Sn7GeTe8 (Cm)

This crystal was built from SnTe (Pnma) by replacing 12.5% of the Sn by Ge in an ordered pattern.

VASP relaxed the cell in rev-vdW-DF2, with PBE PAW potentials (Ge_d, Sn_d, Te), a 500 eV cutoff, Gaussian smearing of 0.1 eV. That geometry also served for the hybrid HSE06 (VASP) and r2SCAN+rVV10 (VASP).

Computing times, on virtual CPUs of a shared AMD EPYC server
Method | k-points | One run
rev-vdW-DF2 (VASP) | 5×5×3 | 2.9 min on 16 CPUs
r2SCAN+rVV10 (VASP) | 5×5×3 | 7.5 min on 12 CPUs
HSE06 (VASP) | 3×3×2 | 26 min on 16 CPUs
One run is the wall time to compute the 16-atom cell from scratch, at fixed geometry with those k-points, plus any analysis of its bands, orbitals and charges, which differs between methods.

Spin-orbit coupling is left out of the properties listed below, though the crystal holds Te.

The crystal is monoclinic (Cm). Its primitive cell in POSCAR format:
Sn7GeTe8
1.0
0.0113 4.4613 4.6398
0.0113 -4.4613 4.6398
12.2249 0 0.0297
Ge Sn Te
1 7 8
Direct
0.1813 0.9313 0.1287
0.6639 0.4139 0.1185
0.836 0.0823 0.8816
0.3323 0.586 0.8816
0.6663 0.9152 0.3798
0.1652 0.4163 0.3798
0.337 0.087 0.6211
0.8341 0.5841 0.6195
0.1351 0.8851 0.3528
0.6347 0.3847 0.3606
0.8646 0.1137 0.6383
0.3637 0.6146 0.6383
0.6219 0.888 0.1378
0.138 0.3719 0.1378
0.3624 0.1124 0.8623
0.8634 0.6134 0.8614

Sn has 6 Te at 2.96 to 3.79 Å; Ge has 3 Te at 2.77 to 2.84 Å.

Property | Method and value
Band gap (eV) | rev-vdW-DF2 gives 0.03, HSE06 gives 0.33, r2SCAN+rVV10 gives 0.13
Formation energy (eV/atom) | rev-vdW-DF2 gives −0.250
Volume per atom (Å³) | rev-vdW-DF2 gives 31.63